Crystal record: Pb3TeSeI2 (Cm)

This crystal was built from Pb3S2I2 (C2/m) by making a 1 + 1 superlattice of S and Se (100) planes (on the ordered crystal's own axes), then replacing S by Te.

How was it computed?
The geometry is from HSE06 (VASP, 520 eV cutoff) under symmetry constraints. Values from r2SCAN (VASP) and the machine-learned potential SevenNet-0 follow a separate relaxation.

Computing times, on virtual CPUs of a shared Intel Xeon server
Method | k-points | One run
HSE06 (VASP) | 3×3×2 | 3.8 min on 8 CPUs
r2SCAN (VASP) | 7×7×4 | 5 min on 4 CPUs
r2SCAN+rVV10 (VASP) | 7×7×4 | 6.5 min on 2 CPUs
MGGAC (VASP) | 7×7×4 | 4.8 min on 2 CPUs
SevenNet-0 | n/a | under 1 s on 1 CPU
One run is the wall time to compute the 7-atom cell from scratch, at fixed geometry with those k-points, plus any analysis of its bands, orbitals and charges, which differs between methods. Semilocal runs correct the energies, forces and stresses of HSE06 (VASP) for a coarse k-mesh, and a single run's time leaves them out.

Spin-orbit coupling is left out of the properties listed below, though the crystal holds I, Pb and Te. The formation energy's elemental references include the I2 molecule. The HSE06 k-mesh is coarse, which can put its gap about 0.1 eV off.

Where are the atoms?
The crystal is monoclinic (Cm). Its primitive cell in JSON:
{"lattice_angstrom": [[-4.5153, 0.0, 0.0], [2.2577, 1.1776, -7.3768], [0.0, -8.321, 0.129]], "species": ["Se", "Te", "I", "I", "Pb", "Pb", "Pb"], "fractional": [[0.6353, 0.2705, 0.91], [0.3768, 0.7536, 0.1035], [0.8713, 0.7426, 0.6359], [0.1185, 0.237, 0.3575], [0.0059, 0.0119, 0.9884], [0.7504, 0.5009, 0.2227], [0.2417, 0.4835, 0.782]]}

What does the calculation predict?
Method | Band gap (eV) | Formation energy (eV/atom) | Volume per atom (Å³) | Bulk modulus (GPa)
HSE06 | 1.80 | −0.640 | 39.50 | n/a
r2SCAN | 1.59 | −0.717 | 38.84 | n/a
SevenNet-0 | n/a | −0.638 | 40.40 | 10

What is known of its stability?
At 0 K, SevenNet-0 finds no imaginary vibration in a supercell of 56 atoms.